Relaxed structures: Nb3Mo3C4

Hydrostatic pressure was applied to Nb3Mo3C4. The atoms and the lattice relaxed at each pressure.

Nb3Mo3C4 (P4mm), at 2.5 GPa, relaxed in r2SCAN (VASP):
{"group": "P4mm", "cell": {"a": 3.124, "c": 12.495}, "sites": [["C", "1a", 0, 0, 0.1673], ["C", "1a", 0, 0, 0.8342], ["C", "1b", 0.5, 0.5, 0.3313], ["C", "1b", 0.5, 0.5, 0.6664], ["Mo", "1a", 0, 0, 0.0036], ["Mo", "1b", 0.5, 0.5, 0.1623], ["Mo", "1b", 0.5, 0.5, 0.4991], ["Nb", "1a", 0, 0, 0.3366], ["Nb", "1a", 0, 0, 0.6618], ["Nb", "1b", 0.5, 0.5, 0.8374]]}

Nb3Mo3C4 (P4mm), at 2.5 GPa, relaxed in PBEsol (VASP):
{"group": "P4mm", "cell": {"a": 3.097, "c": 12.453}, "sites": [["C", "1a", 0, 0, 0.1669], ["C", "1a", 0, 0, 0.8345], ["C", "1b", 0.5, 0.5, 0.3315], ["C", "1b", 0.5, 0.5, 0.6661], ["Mo", "1a", 0, 0, 0.0031], ["Mo", "1b", 0.5, 0.5, 0.1631], ["Mo", "1b", 0.5, 0.5, 0.4991], ["Nb", "1a", 0, 0, 0.3362], ["Nb", "1a", 0, 0, 0.6624], ["Nb", "1b", 0.5, 0.5, 0.8372]]}

Nb3Mo3C4 (P4mm), at 5 GPa, relaxed in r2SCAN (VASP):
{"group": "P4mm", "cell": {"a": 3.115, "c": 12.455}, "sites": [["C", "1a", 0, 0, 0.1675], ["C", "1a", 0, 0, 0.834], ["C", "1b", 0.5, 0.5, 0.3311], ["C", "1b", 0.5, 0.5, 0.6666], ["Mo", "1a", 0, 0, 0.0036], ["Mo", "1b", 0.5, 0.5, 0.1618], ["Mo", "1b", 0.5, 0.5, 0.499], ["Nb", "1a", 0, 0, 0.3371], ["Nb", "1a", 0, 0, 0.6615], ["Nb", "1b", 0.5, 0.5, 0.8377]]}

Nb3Mo3C4 (P4mm), at 5 GPa, relaxed in PBEsol (VASP):
{"group": "P4mm", "cell": {"a": 3.088, "c": 12.418}, "sites": [["C", "1a", 0, 0, 0.1671], ["C", "1a", 0, 0, 0.8344], ["C", "1b", 0.5, 0.5, 0.3314], ["C", "1b", 0.5, 0.5, 0.6662], ["Mo", "1a", 0, 0, 0.0031], ["Mo", "1b", 0.5, 0.5, 0.1626], ["Mo", "1b", 0.5, 0.5, 0.4991], ["Nb", "1a", 0, 0, 0.3366], ["Nb", "1a", 0, 0, 0.6621], ["Nb", "1b", 0.5, 0.5, 0.8375]]}

Nb3Mo3C4 (P4mm), at 7.5 GPa, relaxed in r2SCAN (VASP):
{"group": "P4mm", "cell": {"a": 3.106, "c": 12.419}, "sites": [["C", "1a", 0, 0, 0.1678], ["C", "1a", 0, 0, 0.8339], ["C", "1b", 0.5, 0.5, 0.3308], ["C", "1b", 0.5, 0.5, 0.6667], ["Mo", "1a", 0, 0, 0.0036], ["Mo", "1b", 0.5, 0.5, 0.1614], ["Mo", "1b", 0.5, 0.5, 0.499], ["Nb", "1a", 0, 0, 0.3377], ["Nb", "1a", 0, 0, 0.6611], ["Nb", "1b", 0.5, 0.5, 0.838]]}

Nb3Mo3C4 (P4mm), at 7.5 GPa, relaxed in PBEsol (VASP):
{"group": "P4mm", "cell": {"a": 3.08, "c": 12.382}, "sites": [["C", "1a", 0, 0, 0.1673], ["C", "1a", 0, 0, 0.8342], ["C", "1b", 0.5, 0.5, 0.3311], ["C", "1b", 0.5, 0.5, 0.6663], ["Mo", "1a", 0, 0, 0.0031], ["Mo", "1b", 0.5, 0.5, 0.1622], ["Mo", "1b", 0.5, 0.5, 0.499], ["Nb", "1a", 0, 0, 0.3371], ["Nb", "1a", 0, 0, 0.6618], ["Nb", "1b", 0.5, 0.5, 0.8378]]}
